Ag2Cu4SnAu (P3m1)

Ag2Cu4SnAu was built from AgCu2In (P3m1; itself made from Ag by substitution) by replacing In by Au, then making a 1 + 1 superlattice of Au and Sn (0001) planes (on the ordered crystal's own axes).

Method
We optimised the atoms and lattice with plane-wave PBEsol in GPAW, keeping the symmetry. For comparison we relaxed it with the machine-learned potential PET-OMAD-S.

Computing times, on virtual CPUs of a shared server
Method | k-points | One run
PBEsol (GPAW) | 16×16×2 | 96 s on 8 CPUs
LAK (VASP) | 16×16×2 | not given
PET-OMAD-S | n/a | under 1 s on 1 CPU
One run is the wall time to compute the 8-atom cell from scratch, at fixed geometry with those k-points, plus any analysis of its bands, orbitals and charges, which differs between methods.

A machine-learned potential finds that this structure, once disturbed, distorts and gains at least 55 meV per atom. The density of states is a broadened average over interpolated bands, and can be 20% or more from the value at the Fermi level itself.

Properties
Formation energy (eV/atom): PBEsol gives 0.169, PET-OMAD-S gives 0.175
Volume per atom (Å³): PBEsol gives 15.40, PET-OMAD-S gives 15.30
Bulk modulus (GPa): PET-OMAD-S gives 115
Density of states within 0.4 eV of E_F (states/eV per atom): PBEsol gives 0.32

It has no band gap in PBEsol.

Stability
At 0 K, PET-OMAD-S finds it unstable, with imaginary vibration in a supercell of 32 atoms (down to 36i cm⁻¹). In PBEsol it is unstable against its elements.

Structure
{"space_group": "P3m1 (No. 156)", "abc_angstrom": [2.874, 2.874, 17.212], "angles": [90, 90, 120], "sites": [["Cu", "1a", 0, 0, 0.4971], ["Cu", "1a", 0, 0, 0.9875], ["Cu", "1c", 0.6667, 0.3333, 0.3901], ["Cu", "1c", 0.6667, 0.3333, 0.8801], ["Ag", "1b", 0.3333, 0.6667, 0.1094], ["Ag", "1b", 0.3333, 0.6667, 0.6186], ["Sn", "1a", 0, 0, 0.2597], ["Au", "1a", 0, 0, 0.7575]]}